Relaxed structures: Na2NiO2

Biaxial strain was applied to Na2NiO2 in the (100) plane. Positive strain is tensile. Indices refer to the conventional cell of the ordered crystal (Immm). The atoms and the rest of the lattice relaxed, so that the only stress is the imposed one.

Na2NiO2 (Immm), -0.5% biaxial strain in the (100) plane, relaxed in r2SCAN (VASP):
{"group": "Immm", "cell": {"a": 2.836, "b": 4.511, "c": 9.393}, "sites": [["Na", "4i", 0, 0, 0.3231], ["Ni", "2a", 0, 0, 0], ["O", "4j", 0, 0.5, 0.3681]]}

Na2NiO2 (Immm), -0.5% biaxial strain in the (100) plane, relaxed in PBEsol (VASP):
{"group": "Immm", "cell": {"a": 2.839, "b": 4.542, "c": 9.367}, "sites": [["Na", "4i", 0, 0, 0.3251], ["Ni", "2a", 0, 0, 0], ["O", "4j", 0, 0.5, 0.3691]]}

Na2NiO2 (Immm), -1% biaxial strain in the (100) plane, relaxed in r2SCAN (VASP):
{"group": "Immm", "cell": {"a": 2.84, "b": 4.488, "c": 9.345}, "sites": [["Na", "4i", 0, 0, 0.3232], ["Ni", "2a", 0, 0, 0], ["O", "4j", 0, 0.5, 0.3679]]}

Na2NiO2 (Immm), -1% biaxial strain in the (100) plane, relaxed in PBEsol (VASP):
{"group": "Immm", "cell": {"a": 2.843, "b": 4.519, "c": 9.319}, "sites": [["Na", "4i", 0, 0, 0.3255], ["Ni", "2a", 0, 0, 0], ["O", "4j", 0, 0.5, 0.3689]]}

Na2NiO2 (Immm), -1.5% biaxial strain in the (100) plane, relaxed in r2SCAN (VASP):
{"group": "Immm", "cell": {"a": 2.844, "b": 4.465, "c": 9.298}, "sites": [["Na", "4i", 0, 0, 0.3234], ["Ni", "2a", 0, 0, 0], ["O", "4j", 0, 0.5, 0.3676]]}

Na2NiO2 (Immm), -1.5% biaxial strain in the (100) plane, relaxed in PBEsol (VASP):
{"group": "Immm", "cell": {"a": 2.847, "b": 4.496, "c": 9.272}, "sites": [["Na", "4i", 0, 0, 0.3258], ["Ni", "2a", 0, 0, 0], ["O", "4j", 0, 0.5, 0.3686]]}

Na2NiO2 (Immm), -1.5% biaxial strain in the (100) plane, other dimensions held, relaxed in r2SCAN (VASP):
{"group": "Immm", "cell": {"a": 2.832, "b": 4.465, "c": 9.298}, "sites": [["Na", "4i", 0, 0, 0.3236], ["Ni", "2a", 0, 0, 0], ["O", "4j", 0, 0.5, 0.3674]]}

Na2NiO2 (Immm), -1.5% biaxial strain in the (100) plane, other dimensions held, relaxed in PBEsol (VASP):
{"group": "Immm", "cell": {"a": 2.835, "b": 4.496, "c": 9.272}, "sites": [["Na", "4i", 0, 0, 0.3261], ["Ni", "2a", 0, 0, 0], ["O", "4j", 0, 0.5, 0.3683]]}
